Relaxed structures: PdNi2AgSn2

Biaxial strain was applied to PdNi2AgSn2 in the (100) plane. Positive strain is tensile. Indices refer to the conventional cell of the ordered crystal (Cmmm). On the hexagonal axes of the simpler crystal in which Ni and Pd aren't told apart, (100) is of the type {11-20}. The atoms and the rest of the lattice relaxed, so that the only stress is the imposed one.

PdNi2AgSn2 (Cmmm), relaxed in BEEF-vdW (VASP):
{"group": "Cmmm", "cell": {"a": 5.612, "b": 9.445, "c": 4.272}, "sites": [["Ag", "2b", 0, 0.5, 0], ["Ni", "4e", 0.25, 0.25, 0], ["Pd", "2a", 0, 0, 0], ["Sn", "4j", 0, 0.181, 0.5]]}

PdNi2AgSn2 (Cmmm), relaxed in r2SCAN+SOC (our DFT code):
{"group": "Cmmm", "cell": {"a": 5.478, "b": 9.292, "c": 4.201}, "sites": [["Ag", "2b", 0, 0.5, 0], ["Ni", "4e", 0.25, 0.25, 0], ["Pd", "2a", 0, 0, 0], ["Sn", "4j", 0, 0.18, 0.5]]}

PdNi2AgSn2 (Cmmm), relaxed in HSE12s (our DFT code):
{"group": "Cmmm", "cell": {"a": 5.716, "b": 9.189, "c": 4.072}, "sites": [["Ag", "2b", 0, 0.5, 0], ["Ni", "4e", 0.25, 0.25, 0], ["Pd", "2a", 0, 0, 0], ["Sn", "4j", 0, 0.1892, 0.5]]}

PdNi2AgSn2 (Cmmm), relaxed in optB88-vdW (CP2K):
{"group": "Cmmm", "cell": {"a": 5.59, "b": 9.412, "c": 4.315}, "sites": [["Ag", "2b", 0, 0.5, 0], ["Ni", "4e", 0.25, 0.25, 0], ["Pd", "2a", 0, 0, 0], ["Sn", "4j", 0, 0.1806, 0.5]]}

PdNi2AgSn2 (Cmmm), +0.8% biaxial strain in the (100) plane, relaxed in r2SCAN (our DFT code):
{"group": "Cmmm", "cell": {"a": 5.428, "b": 9.364, "c": 4.236}, "sites": [["Ag", "2b", 0, 0.5, 0], ["Ni", "4e", 0.25, 0.25, 0], ["Pd", "2a", 0, 0, 0], ["Sn", "4j", 0, 0.1781, 0.5]]}

PdNi2AgSn2 (Cmmm), +0.8% biaxial strain in the (100) plane, relaxed in PBEsol (our DFT code):
{"group": "Cmmm", "cell": {"a": 5.393, "b": 9.255, "c": 4.234}, "sites": [["Ag", "2b", 0, 0.5, 0], ["Ni", "4e", 0.25, 0.25, 0], ["Pd", "2a", 0, 0, 0], ["Sn", "4j", 0, 0.1779, 0.5]]}

PdNi2AgSn2 (Cmmm), +0.8% biaxial strain in the (100) plane, relaxed in AM05 (VASP):
{"group": "Cmmm", "cell": {"a": 5.393, "b": 9.249, "c": 4.225}, "sites": [["Ag", "2b", 0, 0.5, 0], ["Ni", "4e", 0.25, 0.25, 0], ["Pd", "2a", 0, 0, 0], ["Sn", "4j", 0, 0.1775, 0.5]]}

PdNi2AgSn2 (Cmmm), +0.8% biaxial strain in the (100) plane, relaxed in r2SCAN+SOC (our DFT code):
{"group": "Cmmm", "cell": {"a": 5.427, "b": 9.366, "c": 4.235}, "sites": [["Ag", "2b", 0, 0.5, 0], ["Ni", "4e", 0.25, 0.25, 0], ["Pd", "2a", 0, 0, 0], ["Sn", "4j", 0, 0.178, 0.5]]}

PdNi2AgSn2 (Cmmm), +0.8% biaxial strain in the (100) plane, relaxed in HSE06 (our DFT code):
{"group": "Cmmm", "cell": {"a": 5.491, "b": 9.395, "c": 4.184}, "sites": [["Ag", "2b", 0, 0.5, 0], ["Ni", "4e", 0.25, 0.25, 0], ["Pd", "2a", 0, 0, 0], ["Sn", "4j", 0, 0.18, 0.5]]}

PdNi2AgSn2 (Cmmm), +0.8% biaxial strain in the (100) plane, relaxed in HSE12s (our DFT code):
{"group": "Cmmm", "cell": {"a": 5.658, "b": 9.262, "c": 4.105}, "sites": [["Ag", "2b", 0, 0.5, 0], ["Ni", "4e", 0.25, 0.25, 0], ["Pd", "2a", 0, 0, 0], ["Sn", "4j", 0, 0.1867, 0.5]]}

PdNi2AgSn2 (Cmmm), +1.6% biaxial strain in the (100) plane, relaxed in r2SCAN (our DFT code):
{"group": "Cmmm", "cell": {"a": 5.383, "b": 9.439, "c": 4.269}, "sites": [["Ag", "2b", 0, 0.5, 0], ["Ni", "4e", 0.25, 0.25, 0], ["Pd", "2a", 0, 0, 0], ["Sn", "4j", 0, 0.1764, 0.5]]}

PdNi2AgSn2 (Cmmm), +1.6% biaxial strain in the (100) plane, relaxed in PBEsol (our DFT code):
{"group": "Cmmm", "cell": {"a": 5.349, "b": 9.329, "c": 4.268}, "sites": [["Ag", "2b", 0, 0.5, 0], ["Ni", "4e", 0.25, 0.25, 0], ["Pd", "2a", 0, 0, 0], ["Sn", "4j", 0, 0.176, 0.5]]}

PdNi2AgSn2 (Cmmm), +1.6% biaxial strain in the (100) plane, relaxed in AM05 (VASP):
{"group": "Cmmm", "cell": {"a": 5.347, "b": 9.322, "c": 4.258}, "sites": [["Ag", "2b", 0, 0.5, 0], ["Ni", "4e", 0.25, 0.25, 0], ["Pd", "2a", 0, 0, 0], ["Sn", "4j", 0, 0.1757, 0.5]]}

PdNi2AgSn2 (Cmmm), +1.6% biaxial strain in the (100) plane, relaxed in r2SCAN+SOC (our DFT code):
{"group": "Cmmm", "cell": {"a": 5.381, "b": 9.44, "c": 4.268}, "sites": [["Ag", "2b", 0, 0.5, 0], ["Ni", "4e", 0.25, 0.25, 0], ["Pd", "2a", 0, 0, 0], ["Sn", "4j", 0, 0.1764, 0.5]]}

PdNi2AgSn2 (Cmmm), +1.6% biaxial strain in the (100) plane, relaxed in HSE06 (our DFT code):
{"group": "Cmmm", "cell": {"a": 5.437, "b": 9.469, "c": 4.218}, "sites": [["Ag", "2b", 0, 0.5, 0], ["Ni", "4e", 0.25, 0.25, 0], ["Pd", "2a", 0, 0, 0], ["Sn", "4j", 0, 0.1776, 0.5]]}

PdNi2AgSn2 (Cmmm), +1.6% biaxial strain in the (100) plane, relaxed in HSE12s (our DFT code):
{"group": "Cmmm", "cell": {"a": 5.57, "b": 9.335, "c": 4.137}, "sites": [["Ag", "2b", 0, 0.5, 0], ["Ni", "4e", 0.25, 0.25, 0], ["Pd", "2a", 0, 0, 0], ["Sn", "4j", 0, 0.1833, 0.5]]}

PdNi2AgSn2 (Cmmm), +2.4% biaxial strain in the (100) plane, relaxed in r2SCAN (our DFT code):
{"group": "Cmmm", "cell": {"a": 5.344, "b": 9.513, "c": 4.303}, "sites": [["Ag", "2b", 0, 0.5, 0], ["Ni", "4e", 0.25, 0.25, 0], ["Pd", "2a", 0, 0, 0], ["Sn", "4j", 0, 0.175, 0.5]]}

PdNi2AgSn2 (Cmmm), +2.4% biaxial strain in the (100) plane, relaxed in PBEsol (our DFT code):
{"group": "Cmmm", "cell": {"a": 5.31, "b": 9.402, "c": 4.301}, "sites": [["Ag", "2b", 0, 0.5, 0], ["Ni", "4e", 0.25, 0.25, 0], ["Pd", "2a", 0, 0, 0], ["Sn", "4j", 0, 0.1745, 0.5]]}

PdNi2AgSn2 (Cmmm), +2.4% biaxial strain in the (100) plane, relaxed in AM05 (VASP):
{"group": "Cmmm", "cell": {"a": 5.308, "b": 9.396, "c": 4.292}, "sites": [["Ag", "2b", 0, 0.5, 0], ["Ni", "4e", 0.25, 0.25, 0], ["Pd", "2a", 0, 0, 0], ["Sn", "4j", 0, 0.1742, 0.5]]}

PdNi2AgSn2 (Cmmm), +2.4% biaxial strain in the (100) plane, relaxed in BEEF-vdW (VASP):
{"group": "Cmmm", "cell": {"a": 5.467, "b": 9.67, "c": 4.374}, "sites": [["Ag", "2b", 0, 0.5, 0], ["Ni", "4e", 0.25, 0.25, 0], ["Pd", "2a", 0, 0, 0], ["Sn", "4j", 0, 0.1756, 0.5]]}

PdNi2AgSn2 (Cmmm), +2.4% biaxial strain in the (100) plane, relaxed in r2SCAN+SOC (our DFT code):
{"group": "Cmmm", "cell": {"a": 5.343, "b": 9.515, "c": 4.302}, "sites": [["Ag", "2b", 0, 0.5, 0], ["Ni", "4e", 0.25, 0.25, 0], ["Pd", "2a", 0, 0, 0], ["Sn", "4j", 0, 0.1749, 0.5]]}

PdNi2AgSn2 (Cmmm), +2.4% biaxial strain in the (100) plane, relaxed in HSE06 (our DFT code):
{"group": "Cmmm", "cell": {"a": 5.39, "b": 9.544, "c": 4.251}, "sites": [["Ag", "2b", 0, 0.5, 0], ["Ni", "4e", 0.25, 0.25, 0], ["Pd", "2a", 0, 0, 0], ["Sn", "4j", 0, 0.1757, 0.5]]}

PdNi2AgSn2 (Cmmm), +2.4% biaxial strain in the (100) plane, relaxed in HSE12s (our DFT code):
{"group": "Cmmm", "cell": {"a": 5.49, "b": 9.409, "c": 4.17}, "sites": [["Ag", "2b", 0, 0.5, 0], ["Ni", "4e", 0.25, 0.25, 0], ["Pd", "2a", 0, 0, 0], ["Sn", "4j", 0, 0.18, 0.5]]}

PdNi2AgSn2 (Cmmm), +2.4% biaxial strain in the (100) plane, relaxed in optB88-vdW (CP2K):
{"group": "Cmmm", "cell": {"a": 5.447, "b": 9.638, "c": 4.419}, "sites": [["Ag", "2b", 0, 0.5, 0], ["Ni", "4e", 0.25, 0.25, 0], ["Pd", "2a", 0, 0, 0], ["Sn", "4j", 0, 0.175, 0.5]]}

PdNi2AgSn2 (Cmmm), +2.4% biaxial strain in the (100) plane, other dimensions held, relaxed in r2SCAN (our DFT code):
{"group": "Cmmm", "cell": {"a": 5.48, "b": 9.513, "c": 4.303}, "sites": [["Ag", "2b", 0, 0.5, 0], ["Ni", "4e", 0.25, 0.25, 0], ["Pd", "2a", 0, 0, 0], ["Sn", "4j", 0, 0.1773, 0.5]]}

PdNi2AgSn2 (Cmmm), +2.4% biaxial strain in the (100) plane, other dimensions held, relaxed in PBEsol (our DFT code):
{"group": "Cmmm", "cell": {"a": 5.444, "b": 9.402, "c": 4.301}, "sites": [["Ag", "2b", 0, 0.5, 0], ["Ni", "4e", 0.25, 0.25, 0], ["Pd", "2a", 0, 0, 0], ["Sn", "4j", 0, 0.1768, 0.5]]}

PdNi2AgSn2 (Cmmm), +2.4% biaxial strain in the (100) plane, other dimensions held, relaxed in AM05 (VASP):
{"group": "Cmmm", "cell": {"a": 5.443, "b": 9.396, "c": 4.292}, "sites": [["Ag", "2b", 0, 0.5, 0], ["Ni", "4e", 0.25, 0.25, 0], ["Pd", "2a", 0, 0, 0], ["Sn", "4j", 0, 0.1765, 0.5]]}

PdNi2AgSn2 (Cmmm), +2.4% biaxial strain in the (100) plane, other dimensions held, relaxed in r2SCAN+SOC (our DFT code):
{"group": "Cmmm", "cell": {"a": 5.478, "b": 9.515, "c": 4.302}, "sites": [["Ag", "2b", 0, 0.5, 0], ["Ni", "4e", 0.25, 0.25, 0], ["Pd", "2a", 0, 0, 0], ["Sn", "4j", 0, 0.1772, 0.5]]}

PdNi2AgSn2 (Cmmm), +2.4% biaxial strain in the (100) plane, other dimensions held, relaxed in HSE06 (our DFT code):
{"group": "Cmmm", "cell": {"a": 5.546, "b": 9.544, "c": 4.251}, "sites": [["Ag", "2b", 0, 0.5, 0], ["Ni", "4e", 0.25, 0.25, 0], ["Pd", "2a", 0, 0, 0], ["Sn", "4j", 0, 0.1789, 0.5]]}

PdNi2AgSn2 (Cmmm), +2.4% biaxial strain in the (100) plane, other dimensions held, relaxed in HSE12s (our DFT code):
{"group": "Cmmm", "cell": {"a": 5.716, "b": 9.409, "c": 4.17}, "sites": [["Ag", "2b", 0, 0.5, 0], ["Ni", "4e", 0.25, 0.25, 0], ["Pd", "2a", 0, 0, 0], ["Sn", "4j", 0, 0.1854, 0.5]]}
